NaLiPdH4 (I-4m2)

NaLiPdH4 was derived from Na2PdH4 (I4/mmm) by replacing 50% of the Na by Ag in an ordered pattern, then replacing Ag by Li.

GPAW relaxed the cell in PBE, with GPAW's PBE PAW data sets, plane waves to 550 eV, Gaussian smearing of 0.1 eV. A copy was also relaxed with the machine-learned potential PET-OMAD-S.

Computing times, on virtual CPUs of a shared server
Method | k-points | One run
PBE (GPAW) | 10×10×10 | 2.5 min on 2 CPUs
PET-OMAD-S | n/a | under 1 s on 1 CPU
One run is the wall time to compute the 7-atom cell from scratch, at fixed geometry with those k-points, plus any analysis of its bands, orbitals and charges, which differs between methods.

The crystal is tetragonal (I-4m2). Its primitive cell in JSON:
{"lattice_angstrom": [[-2.5586, 2.5586, 3.1039], [2.5586, -2.5586, 3.1039], [2.5586, 2.5586, -3.1039]], "species": ["H", "H", "H", "H", "Li", "Na", "Pd"], "fractional": [[0.2278, 0.2278, 0.4556], [0.7722, 0.7722, 0.5444], [0.2278, 0.7722, 0.0], [0.7722, 0.2278, 0.0], [0.75, 0.25, 0.5], [0.25, 0.75, 0.5], [0.0, 0.0, 0.0]]}

Na has 8 H at 2.39 Å; Li has 8 H at 2.39 Å.

At 0 K, PET-OMAD-S finds it unstable, with imaginary vibration in a supercell of 56 atoms (down to 53i cm⁻¹).

Property | Method and value
Band gap (eV) | PBE gives 1.91
Formation energy (eV/atom) | PBE gives −0.255, PET-OMAD-S gives −0.282
Volume per atom (Å³) | PBE gives 11.61, PET-OMAD-S gives 11.05
Bulk modulus (GPa) | PET-OMAD-S gives 27
Harmonic-mean electron mass (m_e) | PBE gives 0.410

In PBE the gap is indirect; the valence edge is mainly Pd d; the conduction edge is mainly Pd d.